Relaxed structures: TiTaO4

In TiTaO4, one Ti atom in 6 was replaced by Mn, Co or Pb. All runs used one cell of 36 atoms, in which the atoms and the lattice relaxed.

Mn substituting for Ti in TiTaO4 (I41md), 1 in 6, spin-polarized, relaxed in PBE:
36
Lattice="-6.7283 0 0 0 -6.7345 0 3.3642 3.3672 9.1604" pbc="T T T"
O -5.399 0 0
O -1.33 0 0
Ta -3.364 0 0.057
O -3.364 -5.369 1.449
O -3.364 -1.366 1.449
O 0 -4.699 1.545
Ti -3.364 -3.367 1.54
O 0 -2.035 1.545
Ta 0 0 1.567
O -5.343 0 2.912
O -1.385 0 2.912
Ti -3.364 0 3.023
O -4.693 -3.367 3.069
O -2.035 -3.367 3.069
Ta 0 -3.367 3.097
O 0 -4.646 4.569
Ta -3.364 -3.367 4.632
O 0 -2.088 4.569
O -3.364 -1.334 4.608
Mn 0 0 4.581
O -3.364 1.334 4.608
O -2.026 -3.367 6.079
Ti 0 -3.367 6.072
O 2.026 -3.367 6.079
Ta -3.364 0 6.158
O -1.368 0 6.231
O 1.368 0 6.231
Ti -3.364 -3.367 7.599
O 0 -2.043 7.641
O -3.364 -1.352 7.624
O -3.364 1.352 7.624
O 0 2.043 7.641
Ta 0 0 7.681
Ti -3.364 0 9.127
O -1.334 0 9.149
O 1.334 0 9.149

Mn substituting for Ti in TiTaO4 (I41md), 1 in 6, spin-polarized, relaxed in r2SCAN:
36
Lattice="-6.6613 0 0 0 -6.6708 0 3.3307 3.3354 9.1764" pbc="T T T"
O -5.339 0 0.019
O -1.323 0 0.019
Ta -3.331 0 0.053
O -3.331 -5.308 1.426
O -3.331 -1.363 1.426
Ti -3.331 -3.335 1.533
O 0 -4.661 1.581
O 0 -2.01 1.581
Ta 0 0 1.573
O -5.288 0 2.914
O -1.373 0 2.914
Ti -3.331 0 3.031
O -4.651 -3.335 3.106
O -2.01 -3.335 3.106
Ta 0 -3.335 3.102
O 0 -4.596 4.589
Ta -3.331 -3.335 4.649
O 0 -2.075 4.589
O -3.331 -1.32 4.634
Mn 0 0 4.592
O -3.331 1.32 4.634
O -1.988 -3.335 6.066
Ti 0 -3.335 6.063
O 1.988 -3.335 6.066
Ta -3.331 0 6.184
O -1.351 0 6.247
O 1.351 0 6.247
Ti -3.331 -3.335 7.616
O -3.331 -1.36 7.6
O -3.331 1.36 7.6
O 0 -2.03 7.652
Ta 0 0 7.699
O 0 2.03 7.652
O -1.342 0 9.13
O 1.342 0 9.13
Ti -3.331 0 9.156

Co substituting for Ti in TiTaO4 (I41md), 1 in 6, spin-polarized, relaxed in PBE:
36
Lattice="-6.7467 0 0 0 -6.7318 0 3.3733 3.3659 9.0607" pbc="T T T"
O -5.418 0 0.013
Ta -3.373 0 0.045
O -1.328 0 0.013
O -3.373 -5.383 1.459
O 0 -4.703 1.527
Ti -3.373 -3.366 1.45
O 0 -2.028 1.527
O -3.373 -1.349 1.459
Ta 0 0 1.674
O -5.3 0 2.922
O -1.446 0 2.922
O -4.702 -3.366 3.028
O -2.045 -3.366 3.028
Ti -3.373 0 3.037
Ta 0 -3.366 3.071
Co 0 0 4.411
O 0 -4.658 4.535
O 0 -2.074 4.535
Ta -3.373 -3.366 4.575
O -3.373 -1.343 4.551
O -3.373 1.343 4.551
O -2.048 -3.366 6.03
Ti 0 -3.366 5.969
O 2.048 -3.366 6.03
Ta -3.373 0 6.089
O -1.385 0 6.117
O 1.385 0 6.117
Ta 0 0 7.478
Ti -3.373 -3.366 7.597
O 0 -2.039 7.552
O -3.373 -1.351 7.553
O -3.373 1.351 7.553
O 0 2.039 7.552
Ti -3.373 0 9.034
O -1.317 0 9.042
O 1.317 0 9.042

Co substituting for Ti in TiTaO4 (I41md), 1 in 6, spin-polarized, relaxed in r2SCAN (doubtful):
36
Lattice="-6.6573 0 0 0 -6.6634 0 3.3286 3.3317 9.1272" pbc="T T T"
O -5.335 0 0.039
O -1.322 0 0.039
Ta -3.329 0 0.059
O -3.329 -5.303 1.435
O -3.329 -1.36 1.435
Ti -3.329 -3.332 1.505
O 0 -4.659 1.568
O 0 -2.005 1.568
Ta 0 0 1.616
O -5.286 0 2.946
O -1.371 0 2.946
Ti -3.329 0 3.025
O -4.649 -3.332 3.081
O -2.008 -3.332 3.081
Ta 0 -3.332 3.088
O 0 -4.605 4.562
Ta -3.329 -3.332 4.624
O 0 -2.058 4.562
O -3.329 -1.324 4.604
Co 0 0 4.562
O -3.329 1.324 4.604
O -1.986 -3.332 6.039
Ti 0 -3.332 6.038
O 1.986 -3.332 6.039
Ta -3.329 0 6.138
O -1.345 0 6.166
O 1.345 0 6.166
Ti -3.329 -3.332 7.598
O 0 -2.028 7.605
O -3.329 -1.355 7.553
Ta 0 0 7.612
O -3.329 1.355 7.553
O 0 2.028 7.605
Ti -3.329 0 9.108
O -1.338 0 9.061
O 1.338 0 9.061

Pb substituting for Ti in TiTaO4 (I41md), 1 in 6, spin-polarized, relaxed in PBE:
36
Lattice="-6.7653 0 0 0 -6.8326 0 3.3827 3.4163 9.3272" pbc="T T T"
Ta -3.383 0 0.044
O -4.738 -3.416 0.083
O -2.027 -3.416 0.083
O -3.383 -5.432 1.405
O -3.383 -1.4 1.405
Ta 0 0 1.434
O 0 -4.785 1.615
Ti -3.383 -3.416 1.615
O 0 -2.047 1.615
O -5.297 0 2.701
O -1.469 0 2.701
Ti -3.383 0 3.027
Ta 0 -3.416 3.087
O -4.716 -3.416 3.154
O -2.049 -3.416 3.154
Pb 0 0 4.65
O 0 -4.581 4.672
Ta -3.383 -3.416 4.712
O 0 -2.252 4.672
O -3.383 -1.331 4.725
O -3.383 1.331 4.725
O -2.045 -3.416 6.171
Ti 0 -3.416 6.178
O 2.045 -3.416 6.171
Ta -3.383 0 6.341
O -1.43 0 6.594
O 1.43 0 6.594
Ti -3.383 -3.416 7.668
O 0 -2.064 7.801
O -3.383 -1.395 7.792
O -3.383 1.395 7.792
O 0 2.064 7.801
Ta 0 0 7.956
O -2.047 -3.416 9.232
O 2.047 -3.416 9.232
Ti -3.383 0 9.288

Pb substituting for Ti in TiTaO4 (I41md), 1 in 6, spin-polarized, relaxed in r2SCAN:
36
Lattice="-6.6967 0 0 0 -6.767 0 3.3484 3.3835 9.3277" pbc="T T T"
O -4.709 -3.383 0.05
O -1.988 -3.383 0.05
Ta -3.348 0 0.045
O -3.348 -5.377 1.392
O -3.348 -1.39 1.392
Ta 0 0 1.447
O 0 -4.737 1.626
Ti -3.348 -3.383 1.594
O 0 -2.03 1.626
O -5.251 0 2.709
O -1.446 0 2.709
Ti -3.348 0 3.038
Ta 0 -3.383 3.1
O -4.672 -3.383 3.182
O -2.025 -3.383 3.182
O 0 -4.539 4.678
Ta -3.348 -3.383 4.723
O 0 -2.228 4.678
O -3.348 -1.32 4.742
Pb 0 0 4.656
O -3.348 1.32 4.742
O -2.01 -3.383 6.153
Ti 0 -3.383 6.173
O 2.01 -3.383 6.153
Ta -3.348 0 6.339
O -1.409 0 6.58
O 1.409 0 6.58
Ti -3.348 -3.383 7.683
O 0 -2.048 7.802
O -3.348 -1.388 7.755
O -3.348 1.388 7.755
O 0 2.048 7.802
Ta 0 0 7.957
O -2.022 -3.383 9.25
O 2.022 -3.383 9.25
Ti -3.348 0 9.304
